Relaxed structures: Cr2Rh3

Shear strain was applied to Cr2Rh3 between [110] and [001]. The strain is the decrease of the right angle between them, in hundredths of a radian. Indices refer to the conventional cell of the ordered crystal (I4/mmm). On the cubic axes of the simpler crystal in which Cr and Rh aren't told apart, [001] is of the type <100> and [110] is of the type <100>. Only the atoms relaxed in the strained cells.

Cr2Rh3 (I4/mmm), +2.25% shear strain between [110] and [001], relaxed in r2SCAN (VASP):
{"group": "C2/m", "cell": {"a": 3.749, "b": 3.749, "c": 9.287, "beta": 100.35}, "sites": [["Cr", "4i", 0.0994, 0.5, 0.1993], ["Rh", "2a", 0, 0, 0], ["Rh", "4i", 0.1888, 0, 0.3859]]}

Cr2Rh3 (I4/mmm), +2.25% shear strain between [110] and [001], relaxed in PBEsol (Quantum ESPRESSO):
{"group": "C2/m", "cell": {"a": 3.733, "b": 3.733, "c": 9.242, "beta": 100.36}, "sites": [["Cr", "4i", 0.0997, 0.5, 0.1995], ["Rh", "2a", 0, 0, 0], ["Rh", "4i", 0.1897, 0, 0.3867]]}

Cr2Rh3 (I4/mmm), +4.5% shear strain between [110] and [001], relaxed in r2SCAN (VASP):
{"group": "C2/m", "cell": {"a": 3.75, "b": 3.749, "c": 9.247, "beta": 99.11}, "sites": [["Cr", "4i", 0.099, 0.5, 0.1992], ["Rh", "2a", 0, 0, 0], ["Rh", "4i", 0.1838, 0, 0.3854]]}

Cr2Rh3 (I4/mmm), +4.5% shear strain between [110] and [001], relaxed in PBEsol (Quantum ESPRESSO):
{"group": "C2/m", "cell": {"a": 3.734, "b": 3.733, "c": 9.202, "beta": 99.12}, "sites": [["Cr", "4i", 0.0996, 0.5, 0.1995], ["Rh", "2a", 0, 0, 0], ["Rh", "4i", 0.1853, 0, 0.3863]]}

Cr2Rh3 (I4/mmm), +6.75% shear strain between [110] and [001], relaxed in r2SCAN (VASP):
{"group": "C2/m", "cell": {"a": 3.751, "b": 3.749, "c": 9.208, "beta": 97.86}, "sites": [["Cr", "4i", 0.098, 0.5, 0.1992], ["Rh", "2a", 0, 0, 0], ["Rh", "4i", 0.1769, 0, 0.3844]]}

Cr2Rh3 (I4/mmm), +6.75% shear strain between [110] and [001], relaxed in PBEsol (Quantum ESPRESSO):
{"group": "C2/m", "cell": {"a": 3.735, "b": 3.733, "c": 9.164, "beta": 97.87}, "sites": [["Cr", "4i", 0.0991, 0.5, 0.1994], ["Rh", "2a", 0, 0, 0], ["Rh", "4i", 0.1793, 0, 0.3854]]}
